Relaxed structures: CaPb4S5

In CaPb4S5, a fraction x of the S atoms was replaced by Se. Every composition used one cell of 10 atoms with 5 of these sites, and the atoms and the lattice relaxed.

CaPb4S5 (I4/m), relaxed in r2SCAN+rVV10+SOC:
{"group": "I4/m", "cell": {"a": 9.319, "c": 5.882}, "sites": [["Ca", "2a", 0, 0, 0], ["Pb", "8h", 0.1028, 0.7013, 0.5], ["S", "2b", 0, 0, 0.5], ["S", "8h", 0.099, 0.7114, 0]]}

CaPb4Se2S3 (C2/m), relaxed in PBEsol:
{"group": "C2/m", "cell": {"a": 13.274, "b": 5.951, "c": 9.392, "beta": 134.94}, "sites": [["Ca", "2a", 0, 0, 0], ["Pb", "4i", 0.0952, 0.5, 0.3977], ["Pb", "4i", 0.2096, 0, 0.8131], ["S", "2b", 0, 0.5, 0], ["S", "4i", 0.2121, 0.5, 0.8072], ["Se", "4i", 0.0987, 0, 0.3932]]}

CaPb4Se3S2 (Cm), relaxed in PBEsol:
{"group": "Cm", "cell": {"a": 13.37, "b": 5.994, "c": 9.459, "beta": 134.97}, "sites": [["Ca", "2a", 0.4973, 0.5, 0.0049], ["Pb", "2a", 0.1039, 0.5, 0.8127], ["Pb", "2a", 0.2014, 0, 0.6014], ["Pb", "2a", 0.2968, 0.5, 0.3885], ["Pb", "2a", 0.4028, 0, 0.1954], ["S", "2a", 0.4042, 0.5, 0.1949], ["S", "2a", 0.4976, 0, 0.9979], ["Se", "2a", 0.0946, 0, 0.805], ["Se", "2a", 0.2073, 0.5, 0.6091], ["Se", "2a", 0.2941, 0, 0.3901]]}

CaPb4Se3S2 (Cm), relaxed in r2SCAN+rVV10+SOC:
{"group": "Cm", "cell": {"a": 13.442, "b": 6.016, "c": 9.511, "beta": 134.95}, "sites": [["Ca", "2a", 0.4971, 0.5, 0.0044], ["Pb", "2a", 0.1053, 0.5, 0.8146], ["Pb", "2a", 0.2018, 0, 0.6003], ["Pb", "2a", 0.2973, 0.5, 0.3908], ["Pb", "2a", 0.402, 0, 0.1943], ["S", "2a", 0.4036, 0.5, 0.1934], ["S", "2a", 0.4975, 0, 0.998], ["Se", "2a", 0.095, 0, 0.8056], ["Se", "2a", 0.2072, 0.5, 0.6088], ["Se", "2a", 0.2934, 0, 0.3897]]}

CaPb4Se4S (I4/m), relaxed in PBEsol:
{"group": "I4/m", "cell": {"a": 9.524, "c": 6.035}, "sites": [["Ca", "2a", 0, 0, 0], ["Pb", "8h", 0.0976, 0.7068, 0.5], ["S", "2b", 0, 0, 0.5], ["Se", "8h", 0.0955, 0.7074, 0]]}

CaPb4Se5 (I4/m), relaxed in r2SCAN:
{"group": "I4/m", "cell": {"a": 9.71, "c": 6.135}, "sites": [["Ca", "2a", 0, 0, 0], ["Pb", "8h", 0.1011, 0.701, 0.5], ["Se", "2b", 0, 0, 0.5], ["Se", "8h", 0.0983, 0.7086, 0]]}

CaPb4Se5 (I4/m), relaxed in r2SCAN+rVV10+SOC:
{"group": "I4/m", "cell": {"a": 9.645, "c": 6.087}, "sites": [["Ca", "2a", 0, 0, 0], ["Pb", "8h", 0.1018, 0.701, 0.5], ["Se", "2b", 0, 0, 0.5], ["Se", "8h", 0.0982, 0.7083, 0]]}
